Y2Sc2BN5 (R3m)

This crystal was derived from Y2Sc2AlN5 (R3m; itself made from ScN by substitution) by replacing Al by B.

How was it computed?
VASP relaxed the cell in PBEsol, with PBE PAW potentials (B, N, Sc_sv, Y_sv), a 520 eV cutoff, Gaussian smearing of 0.02 eV. A copy was also relaxed with the machine-learned potential PET-OMat-S.

Computing times, on virtual CPUs of a shared server
Method | k-points | One run
PBEsol (VASP) | 9×9×9 | 2.7 min on 2 CPUs
PET-OMat-S | n/a | under 1 s on 1 CPU
One run is the wall time to compute the 10-atom cell from scratch, at fixed geometry with those k-points, plus any analysis of its bands, orbitals and charges, which differs between methods.

A machine-learned potential finds that this structure, once disturbed, distorts and gains at least 497 meV per atom.

What does the calculation predict?
Method | Formation energy (eV/atom) | Volume per atom (Å³)
PBEsol | −1.185 | 11.22
PET-OMat-S | −1.064 | 11.55

It has no band gap in PBEsol.

What is known of its stability?
At 0 K, PET-OMat-S finds it unstable, with imaginary vibration at the zone centre (down to 518i cm⁻¹).

Where are the atoms?
The crystal is trigonal (R3m). Its primitive cell in JSON:
{"lattice_angstrom": [[1.6029, 2.7763, 0.0], [3.2058, 0.0, 0.0], [-1.6029, -0.9254, -12.6107]], "species": ["N", "N", "N", "N", "N", "B", "Sc", "Sc", "Y", "Y"], "fractional": [[0.705, 0.705, 0.1151], [0.1062, 0.1062, 0.3185], [0.5055, 0.5055, 0.5165], [0.887, 0.887, 0.661], [0.2951, 0.2951, 0.8852], [0.1969, 0.1969, 0.5908], [0.4061, 0.4061, 0.2183], [0.8074, 0.8074, 0.4222], [0.0005, 0.0005, 0.0015], [0.5903, 0.5903, 0.7709]]}